Relaxed structures from a DFT study of Ga on Zn's site in ZnTe (F-43m)

They can include metastable forms and reference structures, such as a clean host or a free molecule. Learned potentials proposed many of the starting structures, and made any amorphous part.

A periodic cell (GaTe27Zn26, charge -1), relaxed in DD-RSH-CAM:
54
Lattice="9.1221 0 -9.1221 0 9.1221 -9.1221 9.1221 9.1221 0" pbc="T T T"
Zn 12.03 12.044 -18.128
Zn 15.171 15.187 -18.096
Te 10.381 10.394 -16.976
Te 13.613 13.609 -16.696
Te 16.697 16.74 -16.592
Zn 12.034 9.253 -15.321
Zn 9.231 12.047 -15.327
Zn 15.2 12.178 -15.164
Zn 12.188 15.209 -15.164
Zn 9.127 6.109 -15.145
Zn 6.092 9.167 -15.118
Te 10.678 7.64 -13.668
Te 13.634 10.631 -13.716
Te 7.64 10.7 -13.652
Te 10.655 13.612 -13.738
Te 16.742 13.673 -13.646
Te 13.711 16.726 -13.641
Zn 12.187 12.181 -12.152
Zn 9.245 15.18 -12.179
Zn 9.151 3.072 -12.109
Zn 6.11 6.086 -12.12
Zn 12.189 6.144 -12.114
Zn 9.14 9.148 -12.147
Zn 3.104 9.157 -12.138
Zn 15.218 9.268 -12.133
Zn 6.115 12.204 -12.113
Te 10.75 16.735 -10.653
Te 10.691 4.582 -10.602
Te 7.626 7.619 -10.609
Te 13.721 7.642 -10.581
Te 4.578 10.692 -10.595
Te 10.664 10.659 -10.609
Te 16.787 10.712 -10.558
Te 7.633 13.717 -10.589
Te 13.703 13.678 -10.61
Zn 6.115 3.078 -9.077
Zn 3.075 6.106 -9.1
Zn 9.143 6.089 -9.089
Zn 6.084 9.142 -9.094
Zn 12.186 9.159 -9.07
Zn 9.146 12.184 -9.081
Te 4.56 7.637 -7.555
Te 10.664 7.615 -7.566
Te 7.619 10.656 -7.567
Te 10.656 13.719 -7.566
Te 7.63 4.582 -7.539
Te 13.705 10.677 -7.548
Zn 3.061 3.093 -6.039
Zn 6.112 6.141 -6.044
Zn 9.155 9.152 -6.044
Te 4.59 4.606 -4.516
Te 7.642 7.639 -4.508
Te 10.675 10.671 -4.524
Ga 7.995 7.938 -1.104

A periodic cell (GaTe27Zn26, net moment 1 μB), relaxed in DD-RSH-CAM:
54
Lattice="9.1221 0 -9.1221 0 9.1221 -9.1221 9.1221 9.1221 0" pbc="T T T"
Te 10.627 10.647 -16.739
Te 13.665 13.66 -16.726
Te 16.617 16.681 -16.603
Zn 9.118 6.076 -15.173
Zn 12.151 9.127 -15.214
Zn 15.199 12.164 -15.2
Te 10.639 7.607 -13.679
Te 7.596 10.65 -13.67
Te 13.678 10.626 -13.688
Te 10.635 13.66 -13.697
Te 16.721 13.666 -13.672
Te 13.678 16.696 -13.679
Zn 6.087 6.08 -12.155
Zn 12.17 6.101 -12.159
Zn 9.12 9.135 -12.157
Zn 15.21 9.134 -12.153
Zn 12.164 12.164 -12.166
Te 10.755 16.681 -10.735
Te 10.646 4.574 -10.643
Te 7.602 7.602 -10.642
Te 13.688 7.61 -10.633
Te 10.641 10.648 -10.639
Te 4.574 10.652 -10.646
Te 16.711 10.692 -10.649
Te 7.61 13.71 -10.63
Te 13.691 13.665 -10.643
Zn 6.074 3.057 -9.099
Zn 3.071 6.074 -9.122
Zn 9.123 6.092 -9.119
Zn 15.181 6.079 -9.104
Zn 6.086 9.134 -9.123
Zn 12.161 9.134 -9.116
Zn 9.124 12.178 -9.118
Ga 9.089 18.125 -9.144
Te 7.6 4.572 -7.596
Te 4.566 7.607 -7.602
Te 10.644 7.602 -7.599
Te 7.604 10.647 -7.601
Te 13.673 10.649 -7.593
Te 10.637 13.704 -7.604
Zn 9.106 3.039 -6.086
Zn 3.034 3.065 -6.084
Zn 6.085 6.1 -6.073
Zn 12.156 6.076 -6.083
Zn 9.127 9.134 -6.081
Zn 6.031 0.028 -6.025
Te 4.563 4.569 -4.559
Te 7.609 7.611 -4.553
Te 10.647 10.648 -4.567
Zn 3.088 0.029 -3.079
Zn 9.136 6.081 -3.057
Zn 0.019 3.057 -3.044
Zn 6.095 3.071 -3.028
Zn 3.034 3.04 -0.016
